Tetragonal MnCoNi2 from first principles

The starting structure is a calculated one from the Alexandria database (agm002344919).

Our DFT code relaxed the cell in PBEsol, with our DFT code's soft PAW datasets, plane waves to 420 eV, Gaussian smearing of 0.1 eV. That geometry also served for the hybrid HSE06 (our DFT code) and r2SCAN (VASP). A copy was also relaxed with the machine-learned potential PET-OMat-S.

Computing times, on virtual CPUs of a shared Intel Xeon server
Method | k-points | One run
PBEsol (our DFT code) | 14×14×14 | 2 min on 1 CPU
r2SCAN (VASP) | 14×14×14 | not given
HSE06 (our DFT code) | 13×13×13 | 87 s on 16 CPUs
PET-OMat-S | n/a | under 1 s on 1 CPU
PBEsol+DMFT (w2dynamics) | 10×10×10 | not given
One run is the wall time to compute the 4-atom cell from scratch, at fixed geometry with those k-points, plus any analysis of its bands, orbitals and charges, which differs between methods. DMFT's k-points and times are for primitive cells, which can have fewer atoms, and one run covers its bands and all the iterations of its loop.

The formation energy's elemental references include antiferromagnetic fcc Mn. HSE06 tends to make a metal's bands too wide and its moments too large, so a GGA is often nearer to measurement. The density of states is a broadened average over interpolated bands, and can be 20% or more from the value at the Fermi level itself. Bulk MnCoNi2 was computed with parallel spins. At its relaxed geometry under PBEsol, the lower of two antiparallel starts ends within 15 meV per magnetic atom, so the true order is left open.

The crystal is tetragonal, I4/mmm (No. 139), with a = 3.458 Å, c = 7.111 Å. Its sites are Mn 2a (0, 0, 0); Co 2b (0, 0, 1/2); Ni 4d (0, 1/2, 1/4).

Property | Method and value
Formation energy (eV/atom) | PBEsol gives 0.001, PET-OMat-S gives −0.028
Spin moment per atom (μB) | PBEsol gives 1.20, HSE06 gives 1.68, r2SCAN gives 1.58
Volume per atom (Å³) | PBEsol gives 10.63, PET-OMat-S gives 11.30
Bulk modulus (GPa) | PBEsol gives 200, PET-OMat-S gives 154
Density of states at E_F (states/eV per atom) | PBEsol gives 1.37, HSE06 gives 0.39, r2SCAN gives 0.80
Shear modulus (GPa) | PBEsol gives 106, PET-OMat-S gives 80
Highest phonon at Γ (cm⁻¹) | PBEsol gives 300, PET-OMat-S gives 271

It has no band gap in PBEsol, and the states at the Fermi level are mainly Ni d, Mn d and Co d. It has none in HSE06 either. Dynamical mean-field theory (PBEsol+DMFT in w2dynamics; U = 7.3 eV and J = 0.88 eV on Co d; U = 6 eV and J = 0.76 eV on Mn d; U = 8.5 eV and J = 0.93 eV on Ni d) describes the paramagnet at 600 K. Such results depend on U and J. The paramagnet is a bad metal, in which d electrons of Mn scatter too strongly to form quasiparticles, so it has no mass enhancement. It has unscreened d moments of up to 2.9 μB.

At 0 K, PBEsol finds no imaginary vibration at the zone centre.